Ba3Sr5Sn16 (Pm)

This crystal was derived from BaSi2 (Pnma) by replacing Si by Sn, then replacing 62.5% of the Ba by Sr in an ordered pattern.

How was it computed?
Structure relaxed by PBEsol in a DFT program. Relaxed separately: the machine-learned potential PET-OMAD-S.

Computing times, on virtual CPUs of a shared AMD EPYC server
Method | k-points | One run
PBEsol | 3×4×3 | 2.6 min on 2 CPUs
r2SCAN | 3×4×3 | 89 s on 4 CPUs
HSE06 | 3×4×3 | 2.9 min on 12 CPUs
HSE03 | 3×4×3 | 2.8 min on 12 CPUs
PET-OMAD-S | n/a | under 1 s on 1 CPU
One run is the wall time to compute the 24-atom cell from scratch, at fixed geometry with those k-points, plus any analysis of its bands, orbitals and charges, which differs between methods.

Where are the atoms?
The crystal is monoclinic, Pm (No. 6), with a = 9.189 Å, b = 7.097 Å, c = 11.618 Å, β = 90.7°. Its sites are Sn 1a (0.663, 0, 0.9387), 1b (0.337, 1/2, 0.0548), 1b (0.836, 1/2, 0.4381), 1a (0.175, 0, 0.5590), 1a (0.971, 0, 0.1431), 1b (0.040, 1/2, 0.8586), 1b (0.525, 1/2, 0.6408), 1a (0.456, 0, 0.3730), 2c (0.681, 0.211, 0.1560), 2c (0.328, 0.284, 0.8408), 2c (0.814, 0.289, 0.6550), 2c (0.173, 0.214, 0.3437); Sr 1a (0.515, 0, 0.6699), 1a (0.835, 0, 0.4165), 1b (0.157, 1/2, 0.5842), 1b (0.667, 1/2, 0.9142), 1a (0.342, 0, 0.0892); Ba 1b (0.486, 1/2, 0.3329), 1b (0.989, 1/2, 0.1629), 1a (0.012, 0, 0.8331).

What does the calculation predict?
Formation energy (eV/atom): PBEsol gives −0.556, PET-OMAD-S gives −0.540
Volume per atom (Å³): PBEsol gives 31.56, PET-OMAD-S gives 32.00
Bulk modulus (GPa): PET-OMAD-S gives 26

It has no band gap in PBEsol. r2SCAN in a DFT program disagrees on the volume per atom, giving 35.15 Å³. The hybrid HSE06 in a DFT program disagrees on the volume per atom, giving 34.93 Å³.

What is known of its stability?
At 0 K, PBEsol finds no imaginary vibration at the zone centre. Its PBEsol energy of mixing from BaSn2 and SrSn2 in the Pnma structure is +14 meV/atom.